MgGe2S2Se (Immm)

This crystal was built from MgPb2S2Se (Immm; itself made from PbS by substitution) by replacing Pb by Ge.

How was it computed?
Structure relaxed by HSE06 in the program VASP. Relaxed separately: r2SCAN (VASP) and the machine-learned potential PET-OMat-S.

Computing times, on virtual CPUs of a shared Intel Xeon server
Method | k-points | One run
HSE06 (VASP) | 4×4×4 | 7.2 min on 8 CPUs
r2SCAN (VASP) | 6×6×6 | 2.4 min on 1 CPU
mBEEF (VASP) | 6×6×6 | 3 min on 1 CPU
r2SCAN0 (VASP) | 3×3×3 | 5.4 min on 1 CPU
PET-OMat-S | n/a | under 1 s on 1 CPU
One run is the wall time to compute the 6-atom cell from scratch, at fixed geometry with those k-points, plus any analysis of its bands, orbitals and charges, which differs between methods. Semilocal runs correct the energies, forces and stresses of HSE06 (VASP) for a coarse k-mesh, and a single run's time leaves them out.

A machine-learned potential finds that this structure, once disturbed, distorts and gains at least 20 meV per atom. The formation energy's elemental references include the S8 molecule. The HSE06 k-mesh is coarse, which can put its gap about 0.05 eV off.

What does the calculation predict?
Property | HSE06 | r2SCAN | PET-OMat-S
Band gap (eV) | 1.06 | 0.79 | n/a
Formation energy (eV/atom) | −0.548 | −0.592 | −0.558
Volume per atom (Å³) | 19.98 | 20.01 | 20.44
Harmonic-mean electron mass (m_e) | n/a | 0.186 | n/a
Harmonic-mean hole mass (m_e) | n/a | 0.14 | n/a
Highest TO phonon at Γ (cm⁻¹) | n/a | n/a | 217

In HSE06 the gap is indirect; the valence edge is mainly Se p, Ge s and S p; the conduction edge is mainly Ge p and S s. r2SCAN0 typically makes a semiconductor's gap 0.7 eV too wide. The hybrid r2SCAN0 in the program VASP disagrees on the band gap, giving 1.79 eV. PBEsol in the program Quantum ESPRESSO disagrees on the band gap, giving 0.49 eV.

What is known of its stability?
At 0 K, PBEsol in the program VASP finds it unstable, with imaginary vibration at the zone centre (down to 92i cm⁻¹).

Where are the atoms?
Orthorhombic, Immm (No. 71), with a = 3.846 Å, b = 5.416 Å, c = 11.508 Å
Mg 2a (0, 0, 0)
S 4j (1/2, 0, 0.1588)
Se 2d (0, 1/2, 0)
Ge 4i (0, 0, 0.3288)